Relaxed structures: PtCu3

Hydrostatic pressure was applied to PtCu3. The atoms and the lattice relaxed at each pressure.

PtCu3 (Pm-3m), at 1.5 GPa, relaxed in PBEsol (VASP):
{"group": "Pm-3m", "cell": {"a": 3.66}, "sites": [["Cu", "3c", 0, 0.5, 0.5], ["Pt", "1a", 0, 0, 0]]}

PtCu3 (Pm-3m), at 1.5 GPa, relaxed in PBE (GPAW):
{"group": "Pm-3m", "cell": {"a": 3.725}, "sites": [["Cu", "3c", 0, 0.5, 0.5], ["Pt", "1a", 0, 0, 0]]}

PtCu3 (Pm-3m), at 3 GPa, relaxed in PBEsol (VASP):
{"group": "Pm-3m", "cell": {"a": 3.652}, "sites": [["Cu", "3c", 0, 0.5, 0.5], ["Pt", "1a", 0, 0, 0]]}

PtCu3 (Pm-3m), at 3 GPa, relaxed in PBE (GPAW):
{"group": "Pm-3m", "cell": {"a": 3.714}, "sites": [["Cu", "3c", 0, 0.5, 0.5], ["Pt", "1a", 0, 0, 0]]}

PtCu3 (Pm-3m), at 4.5 GPa, relaxed in PBEsol (VASP):
{"group": "Pm-3m", "cell": {"a": 3.643}, "sites": [["Cu", "3c", 0, 0.5, 0.5], ["Pt", "1a", 0, 0, 0]]}

PtCu3 (Pm-3m), at 4.5 GPa, relaxed in PBE (GPAW):
{"group": "Pm-3m", "cell": {"a": 3.704}, "sites": [["Cu", "3c", 0, 0.5, 0.5], ["Pt", "1a", 0, 0, 0]]}
